Relaxed structures: Mg6Pd2Cu

Films of Mg6Pd2Cu with (11-20) faces were cut to different thicknesses. Each has the bulk's composition, and bare surfaces. Indices refer to the conventional cell of the ordered crystal (P-3m1). The in-plane lattice was held at the bulk's, and all atoms relaxed.

The (11-20) surface of Mg6Pd2Cu (P-3m1), 4.6 Å film, relaxed in r2SCAN:
18
Lattice="8.5961 0 0 0 7.9439 0 0 0 15.2856" pbc="T T F"
Mg 6.16 3.348 6.081
Mg 2.437 4.596 6.081
Mg 0.621 1.428 6.39
Mg 7.975 6.516 6.39
Mg 3.687 1.328 6.495
Mg 4.909 6.616 6.495
Cu 0 3.972 6.817
Pd 6.469 0.935 7.129
Pd 2.127 7.009 7.129
Pd 2.127 3.037 8.157
Pd 6.469 4.907 8.157
Cu 0 0 8.469
Mg 4.909 2.644 8.79
Mg 3.687 5.3 8.79
Mg 7.975 2.544 8.896
Mg 0.621 5.4 8.896
Mg 2.437 0.624 9.205
Mg 6.16 7.32 9.205

The (11-20) surface of Mg6Pd2Cu (P-3m1), 4.6 Å film, relaxed in PBEsol:
18
Lattice="8.5712 0 0 0 7.9174 0 0 0 15.2856" pbc="T T F"
Mg 6.134 3.341 6.068
Mg 2.438 4.576 6.068
Mg 0.618 1.424 6.383
Mg 7.953 6.494 6.383
Mg 3.675 1.326 6.496
Mg 4.896 6.591 6.496
Cu 0 3.959 6.826
Pd 6.457 0.931 7.133
Pd 2.114 6.986 7.133
Pd 2.114 3.027 8.153
Pd 6.457 4.89 8.153
Cu 0 0 8.46
Mg 4.896 2.633 8.789
Mg 3.675 5.285 8.789
Mg 7.953 2.535 8.903
Mg 0.618 5.382 8.903
Mg 2.438 0.618 9.218
Mg 6.134 7.3 9.218

The (11-20) surface of Mg6Pd2Cu (P-3m1), 6.9 Å film, relaxed in r2SCAN:
27
Lattice="8.5961 0 0 0 7.9439 0 0 0 17.5711" pbc="T T F"
Mg 3.804 1.354 6.15
Mg 4.792 6.589 6.15
Mg 6.05 3.722 6.357
Mg 2.546 4.222 6.357
Mg 0.71 1.408 6.538
Mg 7.886 6.536 6.538
Pd 6.47 1.038 6.715
Pd 2.126 6.906 6.715
Cu 0 3.972 7.008
Cu 0 0 8.786
Mg 2.661 0.33 8.786
Mg 7.606 2.41 8.786
Mg 4.706 2.56 8.786
Pd 1.916 2.925 8.786
Pd 6.68 5.018 8.786
Mg 3.89 5.384 8.786
Mg 0.99 5.534 8.786
Mg 5.935 7.614 8.786
Cu 0 3.972 10.563
Pd 6.47 1.038 10.857
Pd 2.126 6.906 10.857
Mg 0.71 1.408 11.033
Mg 7.886 6.536 11.033
Mg 6.05 3.722 11.214
Mg 2.546 4.222 11.214
Mg 3.804 1.354 11.421
Mg 4.792 6.589 11.421

The (11-20) surface of Mg6Pd2Cu (P-3m1), 6.9 Å film, relaxed in PBEsol:
27
Lattice="8.5712 0 0 0 7.9174 0 0 0 17.5711" pbc="T T F"
Mg 3.788 1.351 6.139
Mg 4.783 6.566 6.139
Mg 6.047 3.696 6.344
Mg 2.524 4.222 6.344
Mg 0.698 1.404 6.529
Mg 7.873 6.514 6.529
Pd 6.444 1.022 6.721
Pd 2.127 6.896 6.721
Cu 0 3.959 7.031
Cu 0 0 8.786
Mg 2.646 0.363 8.786
Mg 7.586 2.384 8.786
Mg 4.702 2.549 8.786
Pd 1.906 2.947 8.786
Pd 6.665 4.97 8.786
Mg 3.87 5.368 8.786
Mg 0.986 5.534 8.786
Mg 5.925 7.555 8.786
Cu 0 3.959 10.54
Pd 6.444 1.022 10.85
Pd 2.127 6.896 10.85
Mg 0.698 1.404 11.042
Mg 7.873 6.514 11.042
Mg 6.047 3.696 11.227
Mg 2.524 4.222 11.227
Mg 3.788 1.351 11.432
Mg 4.783 6.566 11.432

The (11-20) surface of Mg6Pd2Cu (P-3m1), 9.1 Å film, relaxed in r2SCAN:
36
Lattice="8.5961 0 0 0 7.9439 0 0 0 19.8567" pbc="T T F"
Mg 3.731 1.305 6.17
Mg 4.865 6.639 6.17
Mg 6.071 3.732 6.286
Mg 2.525 4.212 6.286
Mg 0.674 1.374 6.56
Mg 7.922 6.57 6.56
Pd 6.459 1.104 6.762
Pd 2.137 6.84 6.762
Cu 0 3.972 6.941
Mg 4.687 2.563 8.609
Mg 3.909 5.381 8.609
Pd 1.948 2.816 8.663
Pd 6.648 5.128 8.663
Cu 0 0 8.812
Mg 2.652 0.157 8.899
Mg 7.685 2.526 8.884
Mg 0.911 5.418 8.884
Mg 5.944 7.787 8.899
Mg 0.911 1.446 10.973
Mg 5.944 3.815 10.957
Cu 0 3.972 11.045
Mg 2.652 4.129 10.957
Mg 7.685 6.498 10.973
Pd 6.648 1.156 11.194
Mg 3.909 1.409 11.247
Mg 4.687 6.535 11.247
Pd 1.948 6.788 11.194
Cu 0 0 12.915
Pd 2.137 2.868 13.094
Pd 6.459 5.076 13.094
Mg 7.922 2.598 13.297
Mg 0.674 5.346 13.297
Mg 2.525 0.24 13.57
Mg 6.071 7.704 13.57
Mg 4.865 2.667 13.686
Mg 3.731 5.277 13.686

The (11-20) surface of Mg6Pd2Cu (P-3m1), 9.1 Å film, relaxed in PBEsol:
36
Lattice="8.5712 0 0 0 7.9174 0 0 0 19.8567" pbc="T T F"
Mg 3.711 1.298 6.169
Mg 4.86 6.62 6.169
Mg 6.066 3.706 6.267
Mg 2.505 4.212 6.267
Mg 0.663 1.372 6.551
Mg 7.909 6.545 6.551
Pd 6.439 1.091 6.777
Pd 2.132 6.826 6.777
Cu 0 3.959 6.963
Mg 4.676 2.551 8.599
Pd 1.94 2.822 8.642
Pd 6.631 5.095 8.642
Mg 3.895 5.366 8.599
Cu 0 0 8.789
Mg 2.641 0.169 8.916
Mg 7.666 2.51 8.893
Mg 0.905 5.407 8.893
Mg 5.93 7.748 8.916
Mg 5.93 3.789 10.941
Mg 2.641 4.128 10.941
Mg 0.905 1.448 10.964
Mg 7.666 6.469 10.964
Cu 0 3.959 11.068
Pd 6.631 1.136 11.215
Pd 1.94 6.781 11.215
Mg 3.895 1.408 11.258
Mg 4.676 6.51 11.258
Cu 0 0 12.894
Pd 2.132 2.867 13.079
Pd 6.439 5.05 13.079
Mg 7.909 2.587 13.306
Mg 0.663 5.331 13.306
Mg 2.505 0.253 13.589
Mg 6.066 7.664 13.589
Mg 4.86 2.661 13.687
Mg 3.711 5.256 13.687
